Relaxed structures: NaI

In NaI, a fraction x of the I atoms was replaced by H. Every composition used one cell of 8 atoms with 4 of these sites, and the atoms and the lattice relaxed.

NaI (Fm-3m), relaxed in MS2 (GPAW):
{"group": "Fm-3m", "cell": {"a": 6.447}, "sites": [["I", "4b", 0, 0, 0.5], ["Na", "4a", 0, 0, 0]]}

Na4HI3 (Pm-3m), unstable to distortion according to a learned potential, relaxed in PBE (Quantum ESPRESSO):
{"group": "Pm-3m", "cell": {"a": 6.349}, "sites": [["H", "1b", 0.5, 0.5, 0.5], ["I", "3d", 0, 0, 0.5], ["Na", "1a", 0, 0, 0], ["Na", "3c", 0, 0.5, 0.5]]}

Na4HI3 (Pm-3m), unstable to distortion according to a learned potential, relaxed in MS2 (GPAW):
{"group": "Pm-3m", "cell": {"a": 6.268}, "sites": [["H", "1b", 0.5, 0.5, 0.5], ["I", "3d", 0, 0, 0.5], ["Na", "1a", 0, 0, 0], ["Na", "3c", 0, 0.5, 0.5]]}

Na4HI3 (Pm-3m), unstable to distortion according to a learned potential, relaxed in LDA (SIESTA):
{"group": "Pm-3m", "cell": {"a": 6.116}, "sites": [["H", "1b", 0.5, 0.5, 0.5], ["I", "3d", 0, 0, 0.5], ["Na", "1a", 0, 0, 0], ["Na", "3c", 0, 0.5, 0.5]]}

Na2HI (P4/mmm), relaxed in PBEsol (VASP):
{"group": "P4/mmm", "cell": {"a": 4.255, "c": 5.967}, "sites": [["H", "1b", 0, 0, 0.5], ["I", "1c", 0.5, 0.5, 0], ["Na", "1a", 0, 0, 0], ["Na", "1d", 0.5, 0.5, 0.5]]}

Na2HI (P4/mmm), relaxed in PBE (Quantum ESPRESSO):
{"group": "P4/mmm", "cell": {"a": 4.325, "c": 6.041}, "sites": [["H", "1b", 0, 0, 0.5], ["I", "1c", 0.5, 0.5, 0], ["Na", "1a", 0, 0, 0], ["Na", "1d", 0.5, 0.5, 0.5]]}

Na2HI (P4/mmm), relaxed in MS2 (GPAW):
{"group": "P4/mmm", "cell": {"a": 4.274, "c": 5.972}, "sites": [["H", "1b", 0, 0, 0.5], ["I", "1c", 0.5, 0.5, 0], ["Na", "1a", 0, 0, 0], ["Na", "1d", 0.5, 0.5, 0.5]]}

Na4H3I (Pm-3m), unstable to distortion according to a learned potential, relaxed in PBE (Quantum ESPRESSO):
{"group": "Pm-3m", "cell": {"a": 5.695}, "sites": [["H", "3c", 0, 0.5, 0.5], ["I", "1a", 0, 0, 0], ["Na", "1b", 0.5, 0.5, 0.5], ["Na", "3d", 0, 0, 0.5]]}

Na4H3I (Pm-3m), unstable to distortion according to a learned potential, relaxed in MS2 (GPAW):
{"group": "Pm-3m", "cell": {"a": 5.63}, "sites": [["H", "3c", 0, 0.5, 0.5], ["I", "1a", 0, 0, 0], ["Na", "1b", 0.5, 0.5, 0.5], ["Na", "3d", 0, 0, 0.5]]}

Na4H3I (Pm-3m), unstable to distortion according to a learned potential, relaxed in LDA (SIESTA):
{"group": "Pm-3m", "cell": {"a": 5.53}, "sites": [["H", "3c", 0, 0.5, 0.5], ["I", "1a", 0, 0, 0], ["Na", "1b", 0.5, 0.5, 0.5], ["Na", "3d", 0, 0, 0.5]]}
